Relaxed structures: Zr2CoSi2

Films of Zr2CoSi2 with (010) faces were cut to different thicknesses. Each has the bulk's composition, and bare surfaces. The in-plane lattice was held at the bulk's, and all atoms relaxed.

The (010) surface of Zr2CoSi2 (C2/m), 3.8 Å film, relaxed in r2SCAN:
20
Lattice="9.8825 0.0044 0 -4.4755 8.3102 0 0 0 14.9244" pbc="T T F"
Si 1.072 0.727 6.184
Si 4.335 7.588 6.184
Si 8.134 3.034 6.454
Si -2.727 5.28 6.454
Zr 6.503 0.654 6.728
Zr 3.384 2.824 6.731
Zr 2.023 5.491 6.731
Zr -1.096 7.661 6.728
Co 0.609 2.965 6.789
Co 4.798 5.35 6.789
Co 2.095 1.193 8.135
Co 3.313 7.122 8.135
Zr -0.681 1.333 8.193
Zr 6.083 3.508 8.196
Zr -0.676 4.807 8.196
Zr 6.088 6.981 8.193
Si 4.452 1.127 8.471
Si 0.955 7.187 8.471
Si 1.631 3.43 8.741
Si 3.776 4.884 8.741

The (010) surface of Zr2CoSi2 (C2/m), 3.8 Å film, relaxed in PBEsol:
20
Lattice="9.83 -0.0001 0 -4.4554 8.2495 0 0 0 14.9244" pbc="T T F"
Si 1.072 0.716 6.181
Si 4.303 7.533 6.181
Si 8.095 2.996 6.416
Si -2.721 5.254 6.416
Zr 3.383 2.805 6.745
Zr 1.991 5.445 6.745
Zr 6.456 0.649 6.758
Co 0.607 2.95 6.782
Co 4.767 5.299 6.782
Zr -1.081 7.6 6.758
Co 2.08 1.175 8.143
Co 3.294 7.075 8.143
Zr -0.696 1.32 8.179
Zr 6.061 3.475 8.166
Zr -0.687 4.774 8.166
Zr 6.07 6.93 8.179
Si 4.422 1.129 8.508
Si 0.953 7.12 8.508
Si 1.615 3.408 8.744
Si 3.759 4.841 8.744

The (010) surface of Zr2CoSi2 (C2/m), 5.8 Å film, relaxed in r2SCAN:
30
Lattice="9.8825 0.0044 0 -4.4755 8.3102 0 0 0 16.8488" pbc="T T F"
Si 1.096 0.701 6.394
Si 4.311 7.614 6.394
Zr 3.353 2.659 6.537
Si -1.626 3.126 6.488
Si 7.033 5.188 6.488
Zr 2.054 5.655 6.537
Zr 6.441 0.686 6.639
Co 0.658 2.9 6.63
Co 4.749 5.414 6.63
Zr -1.034 7.628 6.639
Si 4.469 1.133 8.424
Co 2.061 1.337 8.424
Zr 9.106 1.417 8.424
Zr 6.205 3.349 8.424
Si 1.563 3.643 8.424
Si 3.844 4.672 8.424
Zr -0.798 4.966 8.424
Zr -3.699 6.897 8.424
Co 3.346 6.978 8.424
Si 0.938 7.181 8.424
Zr 6.441 0.686 10.21
Co 0.658 2.9 10.219
Co 4.749 5.414 10.219
Zr -1.034 7.628 10.21
Zr 3.353 2.659 10.312
Zr 2.054 5.655 10.312
Si -1.626 3.126 10.36
Si 7.033 5.188 10.36
Si 1.096 0.701 10.455
Si 4.311 7.614 10.455

The (010) surface of Zr2CoSi2 (C2/m), 5.8 Å film, relaxed in PBEsol:
30
Lattice="9.83 -0.0001 0 -4.4554 8.2495 0 0 0 16.8488" pbc="T T F"
Si 1.097 0.698 6.398
Si 4.278 7.552 6.398
Si -1.632 3.083 6.509
Si 7.006 5.166 6.509
Zr 3.35 2.651 6.553
Co 0.647 2.896 6.621
Co 4.728 5.353 6.621
Zr 2.024 5.598 6.553
Zr 6.414 0.683 6.668
Zr -1.04 7.566 6.668
Si 4.443 1.125 8.424
Co 2.053 1.312 8.424
Zr 9.067 1.395 8.424
Zr 6.165 3.326 8.424
Si 1.555 3.61 8.424
Si 3.819 4.639 8.424
Zr -0.791 4.924 8.424
Zr -3.692 6.854 8.424
Co 3.321 6.938 8.424
Si 0.932 7.125 8.424
Zr 6.414 0.683 10.181
Co 0.647 2.896 10.228
Co 4.728 5.353 10.228
Zr -1.04 7.566 10.181
Zr 3.35 2.651 10.296
Si -1.632 3.083 10.34
Si 7.006 5.166 10.34
Zr 2.024 5.598 10.296
Si 1.097 0.698 10.45
Si 4.278 7.552 10.45
